Relaxed structures: Co3Pt2Cu3

In Co3Pt2Cu3, one Cu atom in 12 (next to 6 Co, 2 Cu and 4 Pt) was replaced by Li, Zn or Ag. All runs used one cell of 32 atoms, in which the atoms and the lattice relaxed.

Co3Pt2Cu3 (Pmmm), spin-polarized, relaxed in r2SCAN:
{"group": "Pmmm", "cell": {"a": 3.759, "b": 3.766, "c": 7.107}, "sites": [["Co", "1h", 0.5, 0.5, 0.5], ["Co", "2s", 0.5, 0, 0.2545], ["Cu", "1f", 0.5, 0.5, 0], ["Cu", "2r", 0, 0.5, 0.25], ["Pt", "1a", 0, 0, 0], ["Pt", "1c", 0, 0, 0.5]]}

Li substituting for Cu (next to 6 Co, 2 Cu and 4 Pt) in Co3Pt2Cu3 (Pmmm), 1 in 12, spin-polarized, relaxed in r2SCAN:
{"group": "Fmm2", "cell": {"a": 7.534, "b": 15.046, "c": 14.192}, "sites": [["Co", "8b", 0.25, 0.25, 0.1249], ["Co", "8d", 0.2488, 0, 0.1239], ["Co", "16e", 0.249, 0.1259, 0.2477], ["Co", "16e", 0.2499, 0.1251, 0.5024], ["Cu", "4a", 0, 0, 0.2498], ["Cu", "4a", 0, 0, 0.5011], ["Cu", "4a", 0, 0, 0.9987], ["Cu", "8b", 0.25, 0.25, 0.3753], ["Cu", "8c", 0, 0.2495, 0.7499], ["Cu", "8c", 0, 0.2499, 0.5001], ["Cu", "8d", 0.2488, 0, 0.3756], ["Li", "4a", 0, 0, 0.7507], ["Pt", "8c", 0, 0.1241, 0.626], ["Pt", "8c", 0, 0.1245, 0.874], ["Pt", "8c", 0, 0.125, 0.3752], ["Pt", "8c", 0, 0.1251, 0.1247]]}

Li substituting for Cu (next to 6 Co, 2 Cu and 4 Pt) in Co3Pt2Cu3 (Pmmm), 1 in 12, spin-polarized, relaxed in PBEsol:
{"group": "Fmm2", "cell": {"a": 7.429, "b": 14.459, "c": 14.395}, "sites": [["Co", "8b", 0.25, 0.25, 0.1248], ["Co", "8d", 0.2488, 0, 0.1243], ["Co", "16e", 0.2485, 0.1263, 0.2463], ["Co", "16e", 0.2495, 0.1248, 0.5038], ["Cu", "4a", 0, 0, 0.2491], ["Cu", "4a", 0, 0, 0.5015], ["Cu", "4a", 0, 0, 0.9994], ["Cu", "8b", 0.25, 0.25, 0.3754], ["Cu", "8c", 0, 0.2495, 0.7492], ["Cu", "8c", 0, 0.2497, 0.5008], ["Cu", "8d", 0.2494, 0, 0.375], ["Li", "4a", 0, 0, 0.7507], ["Pt", "8c", 0, 0.1236, 0.6266], ["Pt", "8c", 0, 0.1245, 0.8737], ["Pt", "8c", 0, 0.1249, 0.3752], ["Pt", "8c", 0, 0.125, 0.1245]]}

Zn substituting for Cu (next to 6 Co, 2 Cu and 4 Pt) in Co3Pt2Cu3 (Pmmm), 1 in 12, spin-polarized, relaxed in r2SCAN:
{"group": "Fmm2", "cell": {"a": 7.556, "b": 15.062, "c": 14.205}, "sites": [["Co", "8b", 0.25, 0.25, 0.1248], ["Co", "8d", 0.2481, 0, 0.124], ["Co", "16e", 0.2475, 0.1266, 0.2477], ["Co", "16e", 0.25, 0.1252, 0.5024], ["Cu", "4a", 0, 0, 0.2499], ["Cu", "4a", 0, 0, 0.5003], ["Cu", "4a", 0, 0, 0.9996], ["Cu", "8b", 0.25, 0.25, 0.3755], ["Cu", "8c", 0, 0.2497, 0.7499], ["Cu", "8c", 0, 0.25, 0.5001], ["Cu", "8d", 0.2475, 0, 0.3758], ["Pt", "8c", 0, 0.1248, 0.6252], ["Pt", "8c", 0, 0.1249, 0.8747], ["Pt", "8c", 0, 0.1252, 0.1245], ["Pt", "8c", 0, 0.1252, 0.3754], ["Zn", "4a", 0, 0, 0.7504]]}

Zn substituting for Cu (next to 6 Co, 2 Cu and 4 Pt) in Co3Pt2Cu3 (Pmmm), 1 in 12, spin-polarized, relaxed in PBEsol:
{"group": "Fmm2", "cell": {"a": 7.438, "b": 14.462, "c": 14.454}, "sites": [["Co", "8b", 0.25, 0.25, 0.1249], ["Co", "8d", 0.248, 0, 0.1238], ["Co", "16e", 0.2476, 0.1265, 0.2462], ["Co", "16e", 0.2498, 0.1251, 0.5039], ["Cu", "4a", 0, 0, 0.0003], ["Cu", "4a", 0, 0, 0.2492], ["Cu", "4a", 0, 0, 0.501], ["Cu", "8b", 0.25, 0.25, 0.3754], ["Cu", "8c", 0, 0.2497, 0.7493], ["Cu", "8c", 0, 0.25, 0.5007], ["Cu", "8d", 0.2482, 0, 0.3757], ["Pt", "8c", 0, 0.1251, 0.625], ["Pt", "8c", 0, 0.1252, 0.1246], ["Pt", "8c", 0, 0.1252, 0.875], ["Pt", "8c", 0, 0.1252, 0.3753], ["Zn", "4a", 0, 0, 0.75]]}

Ag substituting for Cu (next to 6 Co, 2 Cu and 4 Pt) in Co3Pt2Cu3 (Pmmm), 1 in 12, spin-polarized, relaxed in r2SCAN:
{"group": "Fmm2", "cell": {"a": 7.501, "b": 15.193, "c": 14.342}, "sites": [["Ag", "4a", 0, 0, 0.7512], ["Co", "8b", 0.25, 0.25, 0.1251], ["Co", "8d", 0.2456, 0, 0.1208], ["Co", "16e", 0.2482, 0.1277, 0.2478], ["Co", "16e", 0.2499, 0.1253, 0.0021], ["Cu", "4a", 0, 0, 0.2499], ["Cu", "4a", 0, 0, 0.5009], ["Cu", "4a", 0, 0, 0.9982], ["Cu", "8b", 0.25, 0.25, 0.3753], ["Cu", "8c", 0, 0.2497, 0.5003], ["Cu", "8c", 0, 0.2499, 0.7499], ["Cu", "8d", 0.2456, 0, 0.3782], ["Pt", "8c", 0, 0.1251, 0.1247], ["Pt", "8c", 0, 0.1253, 0.3751], ["Pt", "8c", 0, 0.1279, 0.6224], ["Pt", "8c", 0, 0.1288, 0.8782]]}

Ag substituting for Cu (next to 6 Co, 2 Cu and 4 Pt) in Co3Pt2Cu3 (Pmmm), 1 in 12, spin-polarized, relaxed in PBEsol:
{"group": "Fmm2", "cell": {"a": 7.402, "b": 14.606, "c": 14.531}, "sites": [["Ag", "4a", 0, 0, 0.7506], ["Co", "8b", 0.25, 0.25, 0.1257], ["Co", "8d", 0.2471, 0, 0.121], ["Co", "16e", 0.247, 0.1284, 0.2461], ["Co", "16e", 0.2499, 0.125, 0.0037], ["Cu", "4a", 0, 0, 0.2492], ["Cu", "4a", 0, 0, 0.5006], ["Cu", "4a", 0, 0, 0.9999], ["Cu", "8b", 0.25, 0.25, 0.3753], ["Cu", "8c", 0, 0.2491, 0.7492], ["Cu", "8c", 0, 0.2497, 0.5011], ["Cu", "8d", 0.2472, 0, 0.3776], ["Pt", "8c", 0, 0.125, 0.1249], ["Pt", "8c", 0, 0.1255, 0.3746], ["Pt", "8c", 0, 0.1274, 0.6222], ["Pt", "8c", 0, 0.1283, 0.8787]]}
